Relaxed structures: MgZnO2

One point defect at a time was put into strained MgZnO2: O vacancy (next to 3 Mg and 1 Zn); Zn-on-Mg antisite; Zn vacancy. The perfect cell has 32 atoms. Its lattice was held, and the atoms relaxed.

MgZnO2 (Pmn21), under +2% of biaxial strain in the (001) plane ({0001} on the underlying hexagonal axes), relaxed in PBEsol (VASP):
{"group": "Pmn2_1", "cell": {"a": 3.334, "b": 5.719, "c": 5.047}, "sites": [["Mg", "2a", 0, 0.4157, 0.5057], ["O", "2a", 0, 0.0815, 0.6126], ["O", "2a", 0, 0.4215, 0.1115], ["Zn", "2a", 0, 0.0859, 0.0095]]}

A neutral O vacancy (next to 3 Mg and 1 Zn) in MgZnO2 (Pmn21), under +2% of biaxial strain in the (001) plane ({0001} on the underlying hexagonal axes), 32-atom cell, relaxed in PBEsol (VASP):
31
Lattice="0 5.719 5.0474 0 -5.719 5.0474 6.6688 0 5.0474" pbc="T T T"
Zn 1.667 -0.458 2.448
O 1.667 -0.423 4.442
O 0.009 -3.288 4.508
O 4.996 -0.452 4.482
O 0.001 2.417 4.486
Mg 1.667 -2.32 4.948
Zn 0.015 -5.23 4.974
Zn 0.004 0.496 5.032
Zn 3.331 0.496 5.032
Mg 1.667 3.349 5.037
O 5.034 -2.408 7.017
O 0.033 0.437 7.027
O 3.301 0.437 7.027
O 6.664 0.496 6.985
O 1.667 3.321 7.029
O 4.969 3.311 7.017
Zn 1.667 -0.764 7.467
Zn 4.997 -0.479 7.525
Mg 3.38 -3.33 7.555
Mg 0.02 2.353 7.554
Mg 3.315 2.353 7.554
Mg 6.623 2.39 7.555
O 3.334 -3.302 9.533
O 1.667 -0.476 9.504
O 5.007 -0.452 9.53
O 3.325 2.431 9.555
Zn 3.32 0.489 10.022
Mg 4.999 -2.36 10.075
Mg 5.004 3.359 10.075
O 3.339 0.496 12.033
Zn 5.007 -0.479 12.572

A neutral Zn-on-Mg antisite in MgZnO2 (Pmn21), under +2% of biaxial strain in the (001) plane ({0001} on the underlying hexagonal axes), 32-atom cell, relaxed in PBEsol (VASP):
32
Lattice="0 5.719 5.0474 0 -5.719 5.0474 6.6688 0 5.0474" pbc="T T T"
O 0.002 0.462 1.958
Zn 1.667 -0.505 2.475
O 1.667 -0.47 4.481
O 5.005 -0.465 4.479
Zn 0.008 -5.237 5.005
Zn 1.667 -2.384 5.041
Zn 3.34 0.49 5.001
Mg 1.667 3.335 4.993
O 1.667 -2.405 7.044
O 5.008 -2.408 7.01
O 3.336 0.476 7.003
O 1.667 3.312 6.976
O 4.995 3.311 7.01
Mg 3.343 -3.345 7.533
Zn 1.667 -0.476 7.516
Zn 4.999 -0.488 7.524
Mg 0.014 2.39 7.545
Mg 3.32 2.39 7.545
Mg 6.661 2.374 7.533
O 3.342 -3.313 9.523
O 6.667 -3.315 9.537
O 1.667 -0.468 9.519
O 4.998 -0.465 9.527
O 3.336 2.404 9.537
O 6.661 2.406 9.523
Zn 6.663 0.49 10.048
Mg 5.002 -2.372 10.069
Zn 3.326 0.482 10.052
Mg 5.001 3.347 10.069
O 3.332 0.462 12.053
O 6.668 0.476 12.05
Zn 5.005 -0.488 12.572

A neutral Zn vacancy in MgZnO2 (Pmn21), under +2% of biaxial strain in the (001) plane ({0001} on the underlying hexagonal axes), 32-atom cell, spin-polarized, relaxed in PBEsol (VASP):
31
Lattice="0 5.719 5.0474 0 -5.719 5.0474 6.6688 0 5.0474" pbc="T T T"
O 0 0.425 2.141
Zn 1.671 -0.506 2.446
Mg 0 2.381 2.413
O 4.777 -0.579 4.418
O 0 2.413 4.435
O 0 -3.063 4.491
O 1.681 -0.435 4.459
Zn 0 0.506 4.941
Mg 1.702 -2.352 5.03
Zn 3.332 0.501 5.012
Mg 1.652 3.3 5.029
O 1.682 -2.392 7.009
O 5.003 -2.428 7.012
O 0 0.462 6.963
O 3.326 0.467 6.999
O 1.666 3.291 7.012
O 4.987 3.327 7.009
Zn 4.997 -0.506 7.493
Mg 3.33 -3.336 7.555
Zn 1.637 -0.478 7.559
Mg 0 2.361 7.618
Mg 3.339 2.383 7.555
O 3.325 -3.328 9.541
O 1.891 -0.579 9.466
O 4.988 -0.435 9.506
O 3.344 2.391 9.541
Mg 4.967 -2.352 10.078
Zn 3.337 0.501 10.059
Mg 5.017 3.3 10.077
O 3.343 0.467 12.047
Zn 5.032 -0.478 12.606
